Relaxed structures: CaY2ZrO6

In CaY2ZrO6, every Y atom was replaced by Al, La or Lu. Each began in the structure of CaY2ZrO6, and the atoms and the lattice relaxed within its symmetry.

CaY2ZrO6 (R3), relaxed in GAM (VASP):
{"group": "R3", "cell": {"a": 5.744, "c": 15.224}, "sites": [["Ca", "3a", 0, 0, 0.0004], ["O", "9b", 0.0116, 0.7256, 0.392], ["O", "9b", 0.0317, 0.3398, 0.5515], ["Y", "3a", 0, 0, 0.2805], ["Y", "3a", 0, 0, 0.7811], ["Zr", "3a", 0, 0, 0.4915]]}

CaAl2ZrO6 (R3), relaxed in HSE06 (VASP):
{"group": "R3", "cell": {"a": 5.181, "c": 13.101}, "sites": [["Al", "3a", 0, 0, 0.2869], ["Al", "3a", 0, 0, 0.7877], ["Ca", "3a", 0, 0, 0.026], ["O", "9b", 0.002, 0.3913, 0.5435], ["O", "9b", 0.0155, 0.5758, 0.0495], ["Zr", "3a", 0, 0, 0.5046]]}

CaAl2ZrO6 (R3), relaxed in PBEsol (VASP):
{"group": "R3", "cell": {"a": 5.184, "c": 13.054}, "sites": [["Al", "3a", 0, 0, 0.2123], ["Al", "3a", 0, 0, 0.713], ["Ca", "3a", 0, 0, 0.9733], ["O", "9b", 0.0591, 0.3361, 0.7901], ["O", "9b", 0.1051, 0.7561, 0.2843], ["Zr", "3a", 0, 0, 0.494]]}

CaAl2ZrO6 (R3), relaxed in GAM (VASP):
{"group": "R3", "cell": {"a": 5.236, "c": 13.368}, "sites": [["Al", "3a", 0, 0, 0.2869], ["Al", "3a", 0, 0, 0.7858], ["Ca", "3a", 0, 0, 0.0226], ["O", "9b", 0.0018, 0.387, 0.5447], ["O", "9b", 0.0152, 0.5784, 0.0503], ["Zr", "3a", 0, 0, 0.5039]]}

CaLa2ZrO6 (R3), relaxed in HSE06 (VASP):
{"group": "R3", "cell": {"a": 5.915, "c": 14.886}, "sites": [["Ca", "3a", 0, 0, 0.0044], ["La", "3a", 0, 0, 0.2322], ["La", "3a", 0, 0, 0.7314], ["O", "9b", 0.0009, 0.392, 0.7764], ["O", "9b", 0.0263, 0.7397, 0.6033], ["Zr", "3a", 0, 0, 0.5087]]}

CaLa2ZrO6 (R3), relaxed in GAM (VASP):
{"group": "R3", "cell": {"a": 5.975, "c": 15.172}, "sites": [["Ca", "3a", 0, 0, 0.0043], ["La", "3a", 0, 0, 0.2319], ["La", "3a", 0, 0, 0.7291], ["O", "9b", 0.0246, 0.7373, 0.6039], ["O", "9b", 0.0583, 0.3353, 0.1104], ["Zr", "3a", 0, 0, 0.5076]]}

CaLu2ZrO6 (R3), relaxed in PBEsol (VASP):
{"group": "R3", "cell": {"a": 5.616, "c": 14.787}, "sites": [["Ca", "3a", 0, 0, 0.9981], ["Lu", "3a", 0, 0, 0.2166], ["Lu", "3a", 0, 0, 0.7196], ["O", "9b", 0.0143, 0.3638, 0.7818], ["O", "9b", 0.0641, 0.687, 0.2758], ["Zr", "3a", 0, 0, 0.5086]]}

CaLu2ZrO6 (R3), relaxed in r2SCAN (VASP):
{"group": "R3", "cell": {"a": 5.643, "c": 14.894}, "sites": [["Ca", "3a", 0, 0, 0.0015], ["Lu", "3a", 0, 0, 0.2807], ["Lu", "3a", 0, 0, 0.7837], ["O", "9b", 0.0206, 0.731, 0.391], ["O", "9b", 0.0296, 0.3467, 0.5513], ["Zr", "3a", 0, 0, 0.4912]]}

CaLu2ZrO6 (R3), relaxed in GAM (VASP):
{"group": "R3", "cell": {"a": 5.702, "c": 15.178}, "sites": [["Ca", "3a", 0, 0, 0.9982], ["Lu", "3a", 0, 0, 0.2164], ["Lu", "3a", 0, 0, 0.7181], ["O", "9b", 0.0091, 0.3615, 0.7827], ["O", "9b", 0.0619, 0.6846, 0.2755], ["Zr", "3a", 0, 0, 0.5086]]}

CaLa2ZrO6 (R3), held on the lattice of CaY2ZrO6, relaxed in HSE06 (VASP):
{"group": "R3", "cell": {"a": 5.696, "c": 14.973}, "sites": [["Ca", "3a", 0, 0, 0.9937], ["La", "3a", 0, 0, 0.2676], ["La", "3a", 0, 0, 0.7661], ["O", "9b", 0.065, 0.3383, 0.5578], ["O", "9b", 0.0764, 0.7035, 0.0642], ["Zr", "3a", 0, 0, 0.4909]]}

CaLa2ZrO6 (R3), held on the lattice of CaY2ZrO6, relaxed in PBEsol (VASP):
{"group": "R3", "cell": {"a": 5.682, "c": 14.843}, "sites": [["Ca", "3a", 0, 0, 0.0057], ["La", "3a", 0, 0, 0.2345], ["La", "3a", 0, 0, 0.7329], ["O", "9b", 0.0075, 0.4004, 0.7752], ["O", "9b", 0.0372, 0.7435, 0.6029], ["Zr", "3a", 0, 0, 0.5083]]}

CaLa2ZrO6 (R3), held on the lattice of CaY2ZrO6, relaxed in r2SCAN (VASP):
{"group": "R3", "cell": {"a": 5.713, "c": 14.964}, "sites": [["Ca", "3a", 0, 0, 0.9935], ["La", "3a", 0, 0, 0.2665], ["La", "3a", 0, 0, 0.7646], ["O", "9b", 0.0663, 0.3387, 0.5584], ["O", "9b", 0.0771, 0.7053, 0.0644], ["Zr", "3a", 0, 0, 0.4913]]}

CaLa2ZrO6 (R3), held on the lattice of CaY2ZrO6, relaxed in GAM (VASP):
{"group": "R3", "cell": {"a": 5.745, "c": 15.224}, "sites": [["Ca", "3a", 0, 0, 0.0064], ["La", "3a", 0, 0, 0.2339], ["La", "3a", 0, 0, 0.7308], ["O", "9b", 0.0026, 0.3955, 0.776], ["O", "9b", 0.035, 0.7406, 0.6028], ["Zr", "3a", 0, 0, 0.5084]]}
